Crystal record: NiCu4Al7 (Pmmm)

This crystal was modelled from RuCu4Al7 (Pmmm; itself made from Al2Cu by substitution) by replacing Ru by Ni.

Method
The geometry is from PBE (420 eV cutoff) under symmetry constraints. Values from the machine-learned potential MACE-MPA-0 follow a separate relaxation.

Computing times, on virtual CPUs of a shared Intel Xeon (Granite Rapids) server
Method | k-points | One run
PBE | 8×7×4 | 1.9 min on 1 CPU
r2SCAN | 8×7×4 | 4.8 min on 1 CPU
MACE-MPA-0 | n/a | under 1 s on 1 CPU
One run is the wall time to compute the 12-atom cell from scratch, at fixed geometry with those k-points, plus any analysis of its bands, orbitals and charges, which differs between methods.

A machine-learned potential finds that this structure, once disturbed, distorts and gains at least 36 meV per atom. The density of states is a broadened average over interpolated bands, and can be 20% or more from the value at the Fermi level itself. The properties listed below are for a state with no moment on Ni.

Structure
The crystal is orthorhombic (Pmmm). Its primitive cell in POSCAR format:
NiCu4Al7
1.0
4.2028 0 0
0 5.1623 0
0 0 8.6814
Al Cu Ni
7 4 1
Direct
0.5 0.5 0.842
0 0.5 0.5
0.5 0 0.6909
0 0 0.5
0.5 0.5 0.158
0.5 0 0.3091
0 0 0
0 0.7464 0.749
0 0.2536 0.749
0 0.7464 0.251
0 0.2536 0.251
0 0.5 0

Properties
Formation energy (eV/atom): PBE gives −0.150, MACE-MPA-0 gives −0.145
Volume per atom (Å³): PBE gives 15.70, MACE-MPA-0 gives 15.78
Bulk modulus (GPa): MACE-MPA-0 gives 103
Density of states within 0.4 eV of E_F (states/eV per atom): PBE gives 0.32

It has no band gap in PBE.

Stability
At 0 K, MACE-MPA-0 finds it unstable, with imaginary vibration at the zone centre (down to 79i cm⁻¹).